Crystal record: Au2MgSiS3Se (Cm)

Au2MgSiS3Se was derived from Ag2HgSiS3Se (Cm) by replacing Ag by Au, then replacing Hg by Mg.

How was it computed?
Structure relaxed by r2SCAN in the program VASP. Also run on that structure: G0W0@HSE06 (VASP). Relaxed separately: PBEsol (VASP).

Computing times, on virtual CPUs of a shared Intel Xeon server
Method | k-points | One run
r2SCAN (VASP) | 5×5×5 | 7.5 min on 1 CPU
PBEsol (VASP) | 5×5×5 | 76 s on 1 CPU
HSE06 (VASP) | 2×2×2 | 3.4 min on 1 CPU
r2SCANh (VASP) | 3×3×3 | 2.2 min on 6 CPUs
G0W0@HSE06 (VASP) | 2×2×2 | 8.7 min on 16 CPUs
evGW0@r2SCAN (VASP) | 2×2×2 | 9.6 min on 16 CPUs
One run is the wall time to compute the 8-atom cell from scratch, at fixed geometry with those k-points, plus any analysis of its bands, orbitals and charges, which differs between methods. Semilocal runs correct the energies, forces and stresses of HSE06 (VASP) for a coarse k-mesh, and a single run's time leaves them out.

The G0W0@HSE06 gap is rough, as its basis and k-mesh aren't fully converged. The formation energy's elemental references include the S8 molecule. Optical values are for the mean permittivity over polarisations, from direct transitions, broadened by 0.1 eV or more, and lack excitons, local fields and phonons. They have a k-mesh of their own (8×8×8), which can leave them a few per cent off. For G0W0@HSE06 they come from the transitions of r2SCAN, all moved by the difference between the direct gaps, which can jump by a few tenths of an eV where that gap changes its k-point or its bands. The onset of absorption is not the band gap. In tests on known crystals, it was typically 23% too low in PBEsol and 8% too low in r2SCAN.

Where are the atoms?
The crystal is monoclinic (Cm). Its primitive cell in JSON:
{"lattice_angstrom": [[3.969, -3.9514, -0.0255], [3.969, 3.9514, -0.0255], [-3.9959, 0.0, 5.7297]], "species": ["Si", "S", "S", "S", "Se", "Au", "Au", "Mg"], "fractional": [[0.0308, 0.0308, 0.506], [0.1693, 0.1693, 0.3124], [0.3286, 0.8877, 0.7199], [0.8877, 0.3286, 0.7199], [0.6824, 0.6824, 0.2557], [0.7472, 0.1395, 0.0115], [0.1395, 0.7472, 0.0115], [0.5701, 0.5701, 0.5353]]}

What does the calculation predict?
Method | Band gap (eV) | Formation energy (eV/atom) | Volume per atom (Å³) | Onset of strong absorption (10 per μm), in eV
r2SCAN | 1.44 | −0.575 | 22.36 | 2.59
G0W0@HSE06 | 2.35 | n/a | n/a | 3.12
PBEsol | 0.87 | −0.481 | 21.23 | 2.03

In r2SCAN the gap is indirect; the valence edge is mainly Au d, Se p and S p. The self-consistent evGW0@r2SCAN in the program VASP gives a band gap of 2.21 eV.

What is known of its stability?
At 0 K, PBEsol finds no imaginary vibration at the zone centre.